Relaxed structures: CdMg4O5

Biaxial strain was applied to CdMg4O5 in the (001) plane. Positive strain is tensile. Indices refer to the conventional cell of the ordered crystal (I-4m2). The atoms and the rest of the lattice relaxed, so that the only stress is the imposed one.

CdMg4O5 (I-4m2), relaxed in r2SCAN+rVV10 (VASP):
{"group": "I-4m2", "cell": {"a": 3.277, "c": 23.395}, "sites": [["Cd", "2a", 0, 0, 0], ["Mg", "4e", 0, 0, 0.2028], ["Mg", "4e", 0, 0, 0.3916], ["O", "2c", 0, 0.5, 0.25], ["O", "4f", 0, 0.5, 0.0621], ["O", "4f", 0, 0.5, 0.6557]]}

CdMg4O5 (I-4m2), -0.8% biaxial strain in the (001) plane, relaxed in r2SCAN (VASP):
{"group": "I-4m2", "cell": {"a": 3.26, "c": 23.71}, "sites": [["Cd", "2a", 0, 0, 0], ["Mg", "4e", 0, 0, 0.2028], ["Mg", "4e", 0, 0, 0.3918], ["O", "2c", 0, 0.5, 0.25], ["O", "4f", 0, 0.5, 0.0619], ["O", "4f", 0, 0.5, 0.6556]]}

CdMg4O5 (I-4m2), +0.8% biaxial strain in the (001) plane, relaxed in r2SCAN (VASP):
{"group": "I-4m2", "cell": {"a": 3.313, "c": 23.137}, "sites": [["Cd", "2a", 0, 0, 0], ["Mg", "4e", 0, 0, 0.2029], ["Mg", "4e", 0, 0, 0.3914], ["O", "2c", 0, 0.5, 0.25], ["O", "4f", 0, 0.5, 0.0623], ["O", "4f", 0, 0.5, 0.6559]]}

CdMg4O5 (I-4m2), +0.8% biaxial strain in the (001) plane, relaxed in PBEsol (VASP):
{"group": "I-4m2", "cell": {"a": 3.324, "c": 23.069}, "sites": [["Cd", "2a", 0, 0, 0], ["Mg", "4e", 0, 0, 0.2028], ["Mg", "4e", 0, 0, 0.392], ["O", "2c", 0, 0.5, 0.25], ["O", "4f", 0, 0.5, 0.0617], ["O", "4f", 0, 0.5, 0.6555]]}

CdMg4O5 (I-4m2), +1.6% biaxial strain in the (001) plane, relaxed in r2SCAN (VASP):
{"group": "I-4m2", "cell": {"a": 3.339, "c": 22.828}, "sites": [["Cd", "2a", 0, 0, 0], ["Mg", "4e", 0, 0, 0.203], ["Mg", "4e", 0, 0, 0.3911], ["O", "2c", 0, 0.5, 0.25], ["O", "4f", 0, 0.5, 0.0626], ["O", "4f", 0, 0.5, 0.6561]]}

CdMg4O5 (I-4m2), +1.6% biaxial strain in the (001) plane, relaxed in PBEsol (VASP):
{"group": "I-4m2", "cell": {"a": 3.351, "c": 22.749}, "sites": [["Cd", "2a", 0, 0, 0], ["Mg", "4e", 0, 0, 0.2029], ["Mg", "4e", 0, 0, 0.3917], ["O", "2c", 0, 0.5, 0.25], ["O", "4f", 0, 0.5, 0.062], ["O", "4f", 0, 0.5, 0.6557]]}

CdMg4O5 (I-4m2), +1.6% biaxial strain in the (001) plane, relaxed in r2SCAN+rVV10 (VASP):
{"group": "I-4m2", "cell": {"a": 3.33, "c": 22.784}, "sites": [["Cd", "2a", 0, 0, 0], ["Mg", "4e", 0, 0, 0.203], ["Mg", "4e", 0, 0, 0.3911], ["O", "2c", 0, 0.5, 0.25], ["O", "4f", 0, 0.5, 0.0626], ["O", "4f", 0, 0.5, 0.6561]]}

CdMg4O5 (I-4m2), +1.6% biaxial strain in the (001) plane, other dimensions held, relaxed in r2SCAN (VASP):
{"group": "I-4m2", "cell": {"a": 3.339, "c": 23.431}, "sites": [["Cd", "2a", 0, 0, 0], ["Mg", "4e", 0, 0, 0.2029], ["Mg", "4e", 0, 0, 0.3916], ["O", "2c", 0, 0.5, 0.25], ["O", "4f", 0, 0.5, 0.0621], ["O", "4f", 0, 0.5, 0.6557]]}

CdMg4O5 (I-4m2), +1.6% biaxial strain in the (001) plane, other dimensions held, relaxed in PBEsol (VASP):
{"group": "I-4m2", "cell": {"a": 3.351, "c": 23.374}, "sites": [["Cd", "2a", 0, 0, 0], ["Mg", "4e", 0, 0, 0.2027], ["Mg", "4e", 0, 0, 0.3922], ["O", "2c", 0, 0.5, 0.25], ["O", "4f", 0, 0.5, 0.0614], ["O", "4f", 0, 0.5, 0.6553]]}
